Relaxed structures: Pb5S4Se

In Pb5S4Se, every Pb atom was replaced by Cd or Sn. Each began in the structure of Pb5S4Se, and the atoms and the lattice relaxed within its symmetry.

Sn5S4Se (C2/m), held on the lattice of Pb5S4Se, relaxed in PBE (VASP):
{"group": "C2/m", "cell": {"a": 14.184, "b": 4.277, "c": 10.482, "beta": 119.49}, "sites": [["S", "4i", 0.0941, 0.5, 0.8931], ["S", "4i", 0.1989, 0, 0.2902], ["Se", "2c", 0, 0, 0.5], ["Sn", "2a", 0, 0, 0], ["Sn", "4i", 0.0962, 0.5, 0.3834], ["Sn", "4i", 0.2047, 0, 0.8007]]}
